Cubic Li2HgBi from first principles

This crystal was derived from Li2AuBi (F-43m) by replacing Au by Hg.

How was it computed?
Structure relaxed by r2SCAN in our DFT code. Relaxed separately: PBEsol (VASP), r2SCAN+SOC (our DFT code) and the machine-learned potential PET-OMat-S.

Computing times, on virtual CPUs of a shared Intel Xeon (Granite Rapids) server
Method | k-points | One run
r2SCAN (our DFT code) | 10×10×10 | 38 s on 1 CPU
r2SCAN (VASP) | 10×10×10 | not given
PBEsol (VASP) | 10×10×10 | not given
r2SCAN+SOC (our DFT code) | 10×10×10 | 2.3 min on 1 CPU
PET-OMat-S | n/a | under 1 s on 1 CPU
One run is the wall time to compute the 4-atom cell from scratch, at fixed geometry with those k-points, plus any analysis of its bands, orbitals and charges, which differs between methods.

A machine-learned potential finds that this structure, once disturbed, distorts and gains at least 70 meV per atom. The density of states is a broadened average over interpolated bands, and can be 20% or more from the value at the Fermi level itself. The Fermi velocity is from interpolated bands, which at times puts it 10 to 20% too low.

What does the calculation predict?
Property | r2SCAN | PBEsol | r2SCAN+SOC | PET-OMat-S
Formation energy (eV/atom) | −0.245 | −0.278 | −0.252 | −0.256
Volume per atom (Å³) | 22.86 | 22.06 | 22.86 | 23.14
Density of states at E_F (states/eV per atom) | 0.58 | 0.58 | 0.65 | n/a
Highest phonon at Γ (cm⁻¹) | n/a | 234 | n/a | 217
Mean Fermi velocity (10⁵ m/s) | 5.1 | 5.2 | 4.2 | n/a

It has no band gap in r2SCAN, and the states at the Fermi level are mainly Bi p and Hg s.

What is known of its stability?
At 0 K, PBEsol finds it unstable against strain.

Where are the atoms?
The crystal is cubic (F-43m). Its primitive cell in fractional coordinates:
a, b, c = 5.057, 5.057, 5.057 Å; α, β, γ = 60°, 60°, 60°
Li 0.25 0.25 0.25
Li 0.5 0.5 0.5
Hg 0.75 0.75 0.75
Bi 0 0 0